Crystal record: Li2Pd3SO8 (R-3m)

Li2Pd3SO8 was modelled from Li2Pd3TeO8 (R-3m; itself made from Li2Ni3TeO8 by substitution) by replacing Te by S.

How was it computed?
Structure relaxed by PBE in a DFT program. Relaxed separately: the machine-learned potential SevenNet-l3i5 and r2SCAN+rVV10.

Computing times, on virtual CPUs of a shared Intel Xeon (Granite Rapids) server
Method | k-points | One run
PBE | 7×7×7 | 1.8 min on 1 CPU
r2SCAN+rVV10 | 7×7×7 | 71 s on 1 CPU
SevenNet-l3i5 | n/a | 1.3 s on 1 CPU
One run is the wall time to compute the 14-atom cell from scratch, at fixed geometry with those k-points, plus any analysis of its bands, orbitals and charges, which differs between methods.

A machine-learned potential finds that this structure, once disturbed, distorts and gains at least 31 meV per atom. The density of states is a broadened average over interpolated bands, and can be 20% or more from the value at the Fermi level itself. The formation energy's elemental references include the S8 molecule.

Where are the atoms?
The crystal is trigonal (R-3m). Its primitive cell in POSCAR format:
Li2Pd3SO8
1.0
2.9893 1.7259 5.1498
-2.9893 1.7259 5.1498
0 -3.4518 5.1498
Li O Pd S
2 8 3 1
Direct
0.1433 0.1433 0.1433
0.8567 0.8567 0.8567
0.2705 0.2705 0.2705
0.3021 0.3021 0.7093
0.3021 0.7093 0.3021
0.7093 0.3021 0.3021
0.2907 0.6979 0.6979
0.6979 0.2907 0.6979
0.6979 0.6979 0.2907
0.7295 0.7295 0.7295
0 0.5 0.5
0.5 0 0.5
0.5 0.5 0
0.5 0.5 0.5

What does the calculation predict?
Property | PBE | SevenNet-l3i5 | r2SCAN+rVV10
Formation energy (eV/atom) | −0.790 | −0.783 | −0.941
Volume per atom (Å³) | 11.39 | 11.59 | 10.85
Density of states within 0.4 eV of E_F (states/eV per atom) | 0.42 | n/a | 0.35

It has no band gap in PBE, and the states at the Fermi level are mainly O p and Pd d.

What is known of its stability?
At 0 K, SevenNet-l3i5 finds it unstable, with imaginary vibration at the zone centre (down to 203i cm⁻¹).